Relaxed structures: Cs2AgSbCl6

Biaxial strain was applied to Cs2AgSbCl6 in the (110) plane. Positive strain is tensile. The atoms and the rest of the lattice relaxed, so that the only stress is the imposed one.

Cs2AgSbCl6 (Fm-3m), relaxed in PBEsol+D3(BJ) (GPAW):
{"group": "Fm-3m", "cell": {"a": 10.432}, "sites": [["Ag", "4b", 0, 0, 0.5], ["Cl", "24e", 0, 0, 0.2507], ["Cs", "8c", 0.25, 0.25, 0.25], ["Sb", "4a", 0, 0, 0]]}

Cs2AgSbCl6 (Fm-3m), -1% biaxial strain in the (110) plane, relaxed in PBEsol (VASP):
{"group": "Immm", "cell": {"a": 7.397, "b": 7.556, "c": 10.461}, "sites": [["Ag", "2c", 0, 0, 0.5], ["Cl", "4i", 0, 0, 0.2512], ["Cl", "8n", 0.2496, 0.2517, 0.5], ["Cs", "4j", 0, 0.5, 0.2489], ["Sb", "2a", 0, 0, 0]]}

Cs2AgSbCl6 (Fm-3m), -1% biaxial strain in the (110) plane, relaxed in r2SCAN (VASP):
{"group": "Immm", "cell": {"a": 7.488, "b": 7.643, "c": 10.589}, "sites": [["Ag", "2c", 0, 0, 0.5], ["Cl", "4i", 0, 0, 0.2493], ["Cl", "8n", 0.2484, 0.2465, 0], ["Cs", "4j", 0, 0.5, 0.2489], ["Sb", "2a", 0, 0, 0]]}

Cs2AgSbCl6 (Fm-3m), +1% biaxial strain in the (110) plane, relaxed in PBEsol (VASP):
{"group": "Immm", "cell": {"a": 7.393, "b": 7.546, "c": 10.672}, "sites": [["Ag", "2c", 0, 0, 0.5], ["Cl", "4i", 0, 0, 0.2481], ["Cl", "8n", 0.249, 0.2509, 0.5], ["Cs", "4j", 0, 0.5, 0.249], ["Sb", "2a", 0, 0, 0]]}

Cs2AgSbCl6 (Fm-3m), +1% biaxial strain in the (110) plane, relaxed in r2SCAN (VASP):
{"group": "Immm", "cell": {"a": 7.489, "b": 7.639, "c": 10.803}, "sites": [["Ag", "2c", 0, 0, 0.5], ["Cl", "4i", 0, 0, 0.2462], ["Cl", "8n", 0.2489, 0.2472, 0], ["Cs", "4j", 0, 0.5, 0.249], ["Sb", "2a", 0, 0, 0]]}

Cs2AgSbCl6 (Fm-3m), +2% biaxial strain in the (110) plane, relaxed in PBEsol (VASP):
{"group": "Immm", "cell": {"a": 7.321, "b": 7.621, "c": 10.778}, "sites": [["Ag", "2c", 0, 0, 0.5], ["Cl", "4i", 0, 0, 0.2464], ["Cl", "8n", 0.248, 0.2513, 0.5], ["Cs", "4j", 0, 0.5, 0.248], ["Sb", "2a", 0, 0, 0]]}

Cs2AgSbCl6 (Fm-3m), +2% biaxial strain in the (110) plane, relaxed in PBEsol+D3(BJ) (GPAW):
{"group": "Immm", "cell": {"a": 7.23, "b": 7.524, "c": 10.64}, "sites": [["Ag", "2c", 0, 0, 0.5], ["Cl", "4i", 0, 0, 0.2479], ["Cl", "8n", 0.2472, 0.2504, 0.5], ["Cs", "4j", 0, 0.5, 0.2478], ["Sb", "2a", 0, 0, 0]]}

Cs2AgSbCl6 (Fm-3m), +2% biaxial strain in the (110) plane, relaxed in r2SCAN (VASP):
{"group": "Immm", "cell": {"a": 7.421, "b": 7.715, "c": 10.91}, "sites": [["Ag", "2c", 0, 0, 0.5], ["Cl", "4i", 0, 0, 0.2444], ["Cl", "8n", 0.2499, 0.2466, 0], ["Cs", "4j", 0, 0.5, 0.248], ["Sb", "2a", 0, 0, 0]]}

Cs2AgSbCl6 (Fm-3m), +2% biaxial strain in the (110) plane, other dimensions held, relaxed in PBEsol (VASP):
{"group": "Immm", "cell": {"a": 7.471, "b": 7.621, "c": 10.778}, "sites": [["Ag", "2c", 0, 0, 0.5], ["Cl", "4i", 0, 0, 0.247], ["Cl", "8n", 0.25, 0.2482, 0], ["Cs", "4j", 0, 0.5, 0.2492], ["Sb", "2a", 0, 0, 0]]}

Cs2AgSbCl6 (Fm-3m), +2% biaxial strain in the (110) plane, other dimensions held, relaxed in r2SCAN (VASP):
{"group": "Immm", "cell": {"a": 7.563, "b": 7.715, "c": 10.91}, "sites": [["Ag", "2c", 0, 0, 0.5], ["Cl", "4i", 0, 0, 0.2449], ["Cl", "8n", 0.248, 0.2461, 0], ["Cs", "4j", 0, 0.5, 0.249], ["Sb", "2a", 0, 0, 0]]}
